Relaxed structures: Li3NbO4

In Li3NbO4, one Li atom in 12 was replaced by Mn, Ni or Pb. All runs used one cell of 32 atoms, in which the atoms and the lattice relaxed.

Mn substituting for Li in Li3NbO4 (I-43m), 1 in 12, spin-polarized, relaxed in r2SCAN (VASP):
32
Lattice="-4.1929 4.2365 4.2365 4.1753 -4.2606 4.2431 4.1753 4.2431 -4.2606" pbc="T T T"
O 5.107 3.285 -3.257
O 3.136 3.179 -1.198
Li 1.022 3.306 -1.018
O 1.014 5.308 -0.995
Li 3.127 5.277 -0.906
Li 3.156 3.245 0.821
O 3.025 1.021 1.021
O 7.39 0.95 0.95
O 1.024 3.061 1.047
Li 1.004 5.101 0.971
O 3.126 5.279 1.126
Nb 1.142 1.199 1.199
Mn 5.133 1.181 1.181
Nb -1.157 7.249 1.171
O 1.024 1.047 3.061
Nb -3.031 3.069 3.069
O 3.136 -1.198 3.179
Li 3.156 0.821 3.245
O -1.16 3.182 3.182
Li 0.89 3.206 3.206
Li -0.93 5.24 3.179
O 1.137 5.248 3.181
O 5.107 -3.257 3.285
Li 1.022 -1.018 3.306
O 3.216 3.271 3.271
Li 1.004 0.971 5.101
Li -0.93 3.179 5.24
O 1.137 3.181 5.248
O 1.014 -0.995 5.308
Li 3.127 -0.906 5.277
O 3.126 1.126 5.279
Nb -1.157 1.171 7.249

Mn substituting for Li in Li3NbO4 (I-43m), 1 in 12, spin-polarized, relaxed in PBEsol (VASP):
32
Lattice="-4.1809 4.2054 4.2054 4.1705 -4.2501 4.2398 4.1705 4.2398 -4.2501" pbc="T T T"
O 5.108 3.279 -3.273
O 3.138 3.179 -1.197
O 5.326 1.017 -1.029
Li 1.021 3.293 -1.039
O 1.017 5.287 -0.999
Li 3.138 5.25 -0.919
Li 3.135 3.238 0.825
O 5.326 -1.029 1.017
O -0.95 0.959 0.959
O 3.035 1.014 1.014
O 1.029 3.048 1.032
Li 1.013 5.095 0.973
O 3.13 5.257 1.115
Nb -1.149 7.232 1.141
Nb 1.148 1.183 1.183
Mn 5.099 1.214 1.214
O 1.029 1.032 3.048
Nb 5.312 3.01 3.01
Li -0.926 5.213 3.147
O 3.138 -1.197 3.179
Li 3.135 0.825 3.238
O -1.162 3.151 3.151
Li 0.898 3.184 3.184
O 3.219 3.241 3.241
O 5.108 -3.273 3.279
Li 1.021 -1.039 3.293
Li 1.013 0.973 5.095
Li 3.138 -0.919 5.25
Li -0.926 3.147 5.213
O 1.017 -0.999 5.287
O 3.13 1.115 5.257
Nb -1.149 1.141 7.232

Ni substituting for Li in Li3NbO4 (I-43m), 1 in 12, spin-polarized, relaxed in r2SCAN (VASP):
32
Lattice="-4.2866 4.1337 4.1337 4.3044 -4.1651 4.1821 4.3044 4.1821 -4.1651" pbc="T T T"
Nb 7.392 1.178 -1.146
O 3.248 3.155 -1.143
Li 3.404 1.024 -1.001
O 5.491 1.033 -1.01
Li 5.329 3.165 -0.924
O -0.841 0.944 0.944
Li 3.265 3.139 0.892
O 0.97 7.324 0.907
Li 3.404 -1.001 1.024
O 5.491 -1.01 1.033
O 3.061 0.986 0.986
O 1.073 3.046 1.026
Li -0.998 3.281 0.99
Li 1.045 5.074 1.001
O -1.051 5.292 1.013
Ni 5.334 1.09 1.09
O 5.339 3.154 1.086
Nb 7.392 -1.146 1.178
Nb 1.205 1.179 1.179
O 1.073 1.026 3.046
Nb -3.075 2.965 2.965
Li 3.265 0.892 3.139
O -1.207 3.091 3.091
Li 0.888 3.141 3.141
O 3.248 -1.143 3.155
Li 5.329 -0.924 3.165
O 5.339 1.086 3.154
O 3.351 3.191 3.191
Li -0.998 0.99 3.281
Li 1.045 1.001 5.074
O -1.051 1.013 5.292
O 0.97 0.907 7.324

Ni substituting for Li in Li3NbO4 (I-43m), 1 in 12, spin-polarized, relaxed in PBEsol (VASP):
32
Lattice="-4.2809 4.1097 4.1097 4.3059 -4.1569 4.1812 4.3059 4.1812 -4.1569" pbc="T T T"
Nb 7.397 1.181 -1.128
O 3.251 3.153 -1.141
Li 3.402 1.028 -0.992
O 5.494 1.035 -0.98
Li 5.337 3.164 -0.932
O -0.835 0.939 0.939
Li 3.262 3.125 0.884
O 0.97 7.298 0.887
Li 3.402 -0.992 1.028
O 5.494 -0.98 1.035
O 3.059 0.979 0.979
O 1.074 3.034 1.02
Li -1.002 3.269 0.99
Li 1.057 5.062 0.987
O -1.049 5.276 0.995
Ni 5.375 1.113 1.113
O 5.348 3.142 1.061
Nb 7.397 -1.128 1.181
Nb 1.207 1.168 1.168
O 1.074 1.02 3.034
Nb 5.527 2.962 2.962
Li 3.262 0.884 3.125
O 5.348 1.061 3.142
O -1.216 3.073 3.073
Li 0.901 3.125 3.125
O 3.251 -1.141 3.153
Li 5.337 -0.932 3.164
O 3.363 3.174 3.174
Li -1.002 0.99 3.269
Li 1.057 0.987 5.062
O -1.049 0.995 5.276
O 0.97 0.887 7.298

Pb substituting for Li in Li3NbO4 (I-43m), 1 in 12, spin-polarized, relaxed in r2SCAN (VASP):
32
Lattice="-4.4998 4.363 4.363 4.461 -4.262 4.2251 4.461 4.2251 -4.262" pbc="T T T"
O 3.447 3.078 -1.21
Li 1.117 3.19 -0.97
O 1.072 1.004 -0.933
Li 3.067 1.156 -0.906
O 1.38 5.567 -0.871
Li 3.383 5.108 -0.701
O 7.83 0.819 0.819
O 1.072 -0.933 1.004
Pb 5.303 0.957 0.957
O -0.974 5.47 0.985
O 0.937 3.143 1.107
Li 1.032 5.128 1.115
Li 3.067 -0.906 1.156
Nb 0.97 1.231 1.231
O 2.921 1.19 1.19
Li 3.089 3.214 1.208
Nb -1.105 7.319 1.254
O 1.453 5.291 3.044
O 3.447 -1.21 3.078
O 0.937 1.107 3.143
Li 1.117 -0.97 3.19
Li 3.089 1.208 3.214
Nb -3.08 3.231 3.231
Li 0.728 3.24 3.24
O 3.682 3.306 3.306
O -1.243 3.529 3.529
Li 3.383 -0.701 5.108
Li 1.032 1.115 5.128
O 1.453 3.044 5.291
O -0.974 0.985 5.47
O 1.38 -0.871 5.567
Nb -1.105 1.254 7.319

Pb substituting for Li in Li3NbO4 (I-43m), 1 in 12, spin-polarized, relaxed in PBEsol (VASP):
32
Lattice="-4.4883 4.3267 4.3267 4.4549 -4.2353 4.2041 4.4549 4.2041 -4.2353" pbc="T T T"
O 3.431 3.093 -1.175
Li 3.093 1.096 -1.034
Li 1.12 3.206 -0.982
O 1.071 1.003 -0.923
O 1.294 5.519 -0.865
Li 3.366 5.216 -0.753
O 7.856 0.871 0.871
O 1.071 -0.923 1.003
Pb 5.278 0.954 0.954
Li 3.148 3.224 1.037
Li 3.093 -1.034 1.096
O 0.973 3.12 1.092
Li 1.031 5.11 1.117
O -0.984 5.42 1.06
Nb 1.012 1.227 1.227
O 2.933 1.15 1.15
Nb -1.095 7.29 1.249
O 1.45 5.265 3.032
O 3.431 -1.175 3.093
O 0.973 1.092 3.12
Li 1.12 -0.982 3.206
Li 3.148 1.037 3.224
Nb -3.137 3.211 3.211
Li 0.806 3.219 3.219
O 3.636 3.318 3.318
O -1.254 3.421 3.421
Li 1.031 1.117 5.11
Li 3.366 -0.753 5.216
O 1.45 3.032 5.265
O -0.984 1.06 5.42
O 1.294 -0.865 5.519
Nb -1.095 1.249 7.29
